GeSb2S2Te2 (R-3m)

The starting structure is that of GeSb2Te4 (R-3m), with 1/2 of the Te replaced by S in one ordered arrangement.

The geometry is from rev-vdW-DF2 (VASP, 500 eV cutoff) under symmetry constraints.

Computing times, on virtual CPUs of a shared server
Method | k-points | Work | Runs | Total CPU time
rev-vdW-DF2 (VASP) | 10×10×10 | 4 cells of 7 atoms, relaxed | 35 | 5.5 h
r2SCAN+rVV10 (VASP) | 10×10×10 | 4 cells of 7 atoms, fixed geometry | 7 | 68 min
This crystal was computed as one of a series. A total includes any relaxation, mostly from another method's geometry, and further runs for band edges, spin states, other properties or references, whose cells and meshes can differ.

A machine-learned potential finds that this structure, once disturbed, distorts and gains at least 24 meV per atom. The formation energy's elemental references include the S8 molecule.

Formation energy (eV/atom): rev-vdW-DF2 gives −0.085
Volume per atom (Å³): rev-vdW-DF2 gives 25.81

It has no band gap in rev-vdW-DF2. Local-orbital vdW-DF2 in the program SIESTA disagrees on the volume per atom, giving 30.48 Å³.

data_GeSb2S2Te2
_symmetry_space_group_name_H-M 'R-3m'
_symmetry_Int_Tables_number 166
_cell_length_a 4.066
_cell_length_b 4.066
_cell_length_c 37.868
_cell_angle_alpha 90
_cell_angle_beta 90
_cell_angle_gamma 120
loop_
_atom_site_label
_atom_site_fract_x
_atom_site_fract_y
_atom_site_fract_z
S1 0 0 0.2967
Ge1 0 0 0
Sb1 0 0 0.1341
Te1 0 0 0.4197